Relaxed structures: CoNi3GeSi3

In CoNi3GeSi3, one Ge atom in 4 was replaced by Al or Sn. All runs used one cell of 32 atoms, in which the atoms and the lattice relaxed.

CoNi3GeSi3 (R3), relaxed in HISS:
{"group": "R3", "cell": {"a": 6.282, "c": 7.711}, "sites": [["Co", "3a", 0, 0, 0.849], ["Ge", "3a", 0, 0, 0.1499], ["Ni", "9b", 0.0979, 0.6901, 0.0506], ["Si", "9b", 0.0421, 0.2683, 0.6164]]}

Al substituting for Ge in CoNi3GeSi3 (R3), 1 in 4, relaxed in r2SCAN:
{"group": "R3", "cell": {"a": 12.614, "c": 7.822}, "sites": [["Al", "3a", 0, 0, 0.8501], ["Co", "3a", 0, 0, 0.1564], ["Co", "9b", 0.1667, 0.3339, 0.4853], ["Ge", "9b", 0.1667, 0.8326, 0.183], ["Ni", "9b", 0.0484, 0.7016, 0.9487], ["Ni", "9b", 0.0504, 0.2047, 0.95], ["Ni", "9b", 0.1299, 0.0133, 0.6125], ["Ni", "9b", 0.1536, 0.4498, 0.9481], ["Si", "9b", 0.021, 0.8865, 0.3837], ["Si", "9b", 0.0212, 0.3878, 0.3846], ["Si", "9b", 0.0331, 0.8152, 0.7203], ["Si", "9b", 0.1889, 0.7188, 0.7148]]}

Al substituting for Ge in CoNi3GeSi3 (R3), 1 in 4, relaxed in PBEsol:
{"group": "R3", "cell": {"a": 12.617, "c": 7.822}, "sites": [["Al", "3a", 0, 0, 0.8496], ["Co", "3a", 0, 0, 0.1564], ["Co", "9b", 0.1667, 0.3339, 0.4856], ["Ge", "9b", 0.1667, 0.8326, 0.1827], ["Ni", "9b", 0.0485, 0.7017, 0.9486], ["Ni", "9b", 0.0504, 0.2047, 0.95], ["Ni", "9b", 0.13, 0.0134, 0.6125], ["Ni", "9b", 0.1535, 0.4497, 0.9481], ["Si", "9b", 0.0212, 0.8864, 0.3838], ["Si", "9b", 0.0215, 0.3876, 0.3847], ["Si", "9b", 0.0328, 0.8149, 0.72], ["Si", "9b", 0.1891, 0.7188, 0.7153]]}

Al substituting for Ge in CoNi3GeSi3 (R3), 1 in 4, relaxed in r2SCAN+rVV10:
{"group": "R3", "cell": {"a": 12.588, "c": 7.802}, "sites": [["Al", "3a", 0, 0, 0.85], ["Co", "3a", 0, 0, 0.1565], ["Co", "9b", 0.1667, 0.3339, 0.4855], ["Ge", "9b", 0.1667, 0.8326, 0.183], ["Ni", "9b", 0.0486, 0.7015, 0.9486], ["Ni", "9b", 0.0504, 0.2047, 0.95], ["Ni", "9b", 0.1301, 0.0134, 0.6125], ["Ni", "9b", 0.1534, 0.4497, 0.9482], ["Si", "9b", 0.0209, 0.8864, 0.3837], ["Si", "9b", 0.0212, 0.3877, 0.3846], ["Si", "9b", 0.033, 0.8152, 0.7202], ["Si", "9b", 0.1888, 0.7187, 0.7148]]}

Al substituting for Ge in CoNi3GeSi3 (R3), 1 in 4, relaxed in HSE06:
{"group": "R3", "cell": {"a": 12.586, "c": 7.812}, "sites": [["Al", "3a", 0, 0, 0.8501], ["Co", "3a", 0, 0, 0.156], ["Co", "9b", 0.1666, 0.3341, 0.4848], ["Ge", "9b", 0.1669, 0.8328, 0.1836], ["Ni", "9b", 0.048, 0.7023, 0.949], ["Ni", "9b", 0.0499, 0.2052, 0.9502], ["Ni", "9b", 0.1293, 0.0118, 0.6127], ["Ni", "9b", 0.1551, 0.4504, 0.9485], ["Si", "9b", 0.0216, 0.8864, 0.3836], ["Si", "9b", 0.0216, 0.3877, 0.3846], ["Si", "9b", 0.0325, 0.8143, 0.7197], ["Si", "9b", 0.1892, 0.7186, 0.7146]]}

Al substituting for Ge in CoNi3GeSi3 (R3), 1 in 4, relaxed in HISS:
{"group": "R3", "cell": {"a": 12.506, "c": 7.751}, "sites": [["Al", "3a", 0, 0, 0.8503], ["Co", "3a", 0, 0, 0.1561], ["Co", "9b", 0.1667, 0.3342, 0.4846], ["Ge", "9b", 0.167, 0.8329, 0.1838], ["Ni", "9b", 0.0481, 0.7021, 0.949], ["Ni", "9b", 0.0498, 0.2052, 0.9505], ["Ni", "9b", 0.1294, 0.0117, 0.6128], ["Ni", "9b", 0.1551, 0.4505, 0.9489], ["Si", "9b", 0.0215, 0.8863, 0.3835], ["Si", "9b", 0.0215, 0.3876, 0.3845], ["Si", "9b", 0.0325, 0.8142, 0.7193], ["Si", "9b", 0.189, 0.7185, 0.7145]]}

Sn substituting for Ge in CoNi3GeSi3 (R3), 1 in 4, relaxed in r2SCAN:
{"group": "R3", "cell": {"a": 12.716, "c": 7.89}, "sites": [["Co", "3a", 0, 0, 0.162], ["Co", "9b", 0.1669, 0.8311, 0.4845], ["Ge", "9b", 0.1655, 0.832, 0.1839], ["Ni", "9b", 0.0492, 0.7043, 0.9488], ["Ni", "9b", 0.0515, 0.2099, 0.9529], ["Ni", "9b", 0.1333, 0.012, 0.6049], ["Ni", "9b", 0.1533, 0.4508, 0.9492], ["Si", "9b", 0.0208, 0.8853, 0.3829], ["Si", "9b", 0.0217, 0.3874, 0.3853], ["Si", "9b", 0.0356, 0.8122, 0.7152], ["Si", "9b", 0.1874, 0.7223, 0.7224], ["Sn", "3a", 0, 0, 0.8475]]}

Sn substituting for Ge in CoNi3GeSi3 (R3), 1 in 4, relaxed in PBEsol:
{"group": "R3", "cell": {"a": 12.715, "c": 7.888}, "sites": [["Co", "3a", 0, 0, 0.1621], ["Co", "9b", 0.1667, 0.8312, 0.485], ["Ge", "9b", 0.1655, 0.8321, 0.1835], ["Ni", "9b", 0.0493, 0.7043, 0.9487], ["Ni", "9b", 0.0514, 0.2098, 0.9527], ["Ni", "9b", 0.1335, 0.0123, 0.6049], ["Ni", "9b", 0.1531, 0.4507, 0.949], ["Si", "9b", 0.0209, 0.8852, 0.3831], ["Si", "9b", 0.0219, 0.387, 0.3854], ["Si", "9b", 0.035, 0.8119, 0.7154], ["Si", "9b", 0.1876, 0.722, 0.7224], ["Sn", "3a", 0, 0, 0.8472]]}

Sn substituting for Ge in CoNi3GeSi3 (R3), 1 in 4, relaxed in r2SCAN+rVV10:
{"group": "R3", "cell": {"a": 12.683, "c": 7.874}, "sites": [["Co", "3a", 0, 0, 0.1618], ["Co", "9b", 0.1669, 0.8311, 0.4846], ["Ge", "9b", 0.1655, 0.832, 0.1839], ["Ni", "9b", 0.0494, 0.7041, 0.9488], ["Ni", "9b", 0.0517, 0.2098, 0.9529], ["Ni", "9b", 0.1334, 0.0123, 0.6049], ["Ni", "9b", 0.153, 0.4506, 0.9492], ["Si", "9b", 0.0207, 0.8853, 0.3829], ["Si", "9b", 0.0216, 0.3873, 0.3854], ["Si", "9b", 0.0355, 0.8122, 0.7152], ["Si", "9b", 0.1874, 0.7221, 0.7224], ["Sn", "3a", 0, 0, 0.8473]]}

Sn substituting for Ge in CoNi3GeSi3 (R3), 1 in 4, relaxed in HSE06:
{"group": "R3", "cell": {"a": 12.699, "c": 7.864}, "sites": [["Co", "3a", 0, 0, 0.1622], ["Co", "9b", 0.1665, 0.8308, 0.4834], ["Ge", "9b", 0.1658, 0.8323, 0.184], ["Ni", "9b", 0.0486, 0.705, 0.9491], ["Ni", "9b", 0.0502, 0.2102, 0.953], ["Ni", "9b", 0.1326, 0.0099, 0.606], ["Ni", "9b", 0.155, 0.4515, 0.9496], ["Si", "9b", 0.0212, 0.8853, 0.3829], ["Si", "9b", 0.022, 0.3867, 0.3852], ["Si", "9b", 0.0348, 0.8113, 0.7147], ["Si", "9b", 0.1876, 0.722, 0.722], ["Sn", "3a", 0, 0, 0.8479]]}

Sn substituting for Ge in CoNi3GeSi3 (R3), 1 in 4, relaxed in HISS:
{"group": "R3", "cell": {"a": 12.62, "c": 7.8}, "sites": [["Co", "3a", 0, 0, 0.1625], ["Co", "9b", 0.1666, 0.8309, 0.4832], ["Ge", "9b", 0.0001, 0.5009, 0.8509], ["Ni", "9b", 0.0485, 0.7049, 0.9492], ["Ni", "9b", 0.0504, 0.21, 0.9527], ["Ni", "9b", 0.1329, 0.0101, 0.6067], ["Ni", "9b", 0.155, 0.4514, 0.9499], ["Si", "9b", 0.0212, 0.8853, 0.383], ["Si", "9b", 0.0216, 0.3864, 0.3848], ["Si", "9b", 0.0346, 0.8113, 0.7142], ["Si", "9b", 0.1875, 0.722, 0.7218], ["Sn", "3a", 0, 0, 0.8482]]}
